Relaxed structures: CaHfN2

In CaHfN2, every Hf atom was replaced by Ti, Zr or Sn. Each began in the structure of CaHfN2, and the atoms and the lattice relaxed within its symmetry.

CaTiN2 (P4/nmm), relaxed in r2SCAN (our DFT code):
{"group": "P4/nmm", "origin": 2, "cell": {"a": 3.779, "c": 7.528}, "sites": [["Ca", "2c", 0.25, 0.25, 0.6499], ["N", "2a", 0.25, 0.75, 0], ["N", "2c", 0.25, 0.25, 0.3362], ["Ti", "2c", 0.25, 0.25, 0.0924]]}

CaTiN2 (P4/nmm), relaxed in PBEsol (VASP):
{"group": "P4/nmm", "origin": 2, "cell": {"a": 3.762, "c": 7.482}, "sites": [["Ca", "2c", 0.25, 0.25, 0.6507], ["N", "2a", 0.25, 0.75, 0], ["N", "2c", 0.25, 0.25, 0.337], ["Ti", "2c", 0.25, 0.25, 0.0918]]}

CaZrN2 (P4/nmm), relaxed in r2SCAN (our DFT code):
{"group": "P4/nmm", "origin": 2, "cell": {"a": 3.954, "c": 8.215}, "sites": [["Ca", "2c", 0.25, 0.25, 0.6278], ["N", "2a", 0.25, 0.75, 0], ["N", "2c", 0.25, 0.25, 0.3479], ["Zr", "2c", 0.25, 0.25, 0.1011]]}

CaSnN2 (P4/nmm), unstable to distortion according to a learned potential, relaxed in r2SCAN (our DFT code):
{"group": "P4/nmm", "origin": 2, "cell": {"a": 3.888, "c": 8.298}, "sites": [["Ca", "2c", 0.25, 0.25, 0.6264], ["N", "2a", 0.25, 0.75, 0], ["N", "2c", 0.25, 0.25, 0.354], ["Sn", "2c", 0.25, 0.25, 0.1092]]}

CaTiN2 (P4/nmm), held on the lattice of CaHfN2, relaxed in r2SCAN (our DFT code):
{"group": "P4/nmm", "origin": 2, "cell": {"a": 3.932, "c": 8.127}, "sites": [["Ca", "2c", 0.25, 0.25, 0.6494], ["N", "2a", 0.25, 0.75, 0], ["N", "2c", 0.25, 0.25, 0.3211], ["Ti", "2c", 0.25, 0.25, 0.0888]]}

CaTiN2 (P4/nmm), held on the lattice of CaHfN2, relaxed in PBEsol (VASP):
{"group": "P4/nmm", "origin": 2, "cell": {"a": 3.905, "c": 8.097}, "sites": [["Ca", "2c", 0.25, 0.25, 0.6494], ["N", "2a", 0.25, 0.75, 0], ["N", "2c", 0.25, 0.25, 0.3215], ["Ti", "2c", 0.25, 0.25, 0.0882]]}
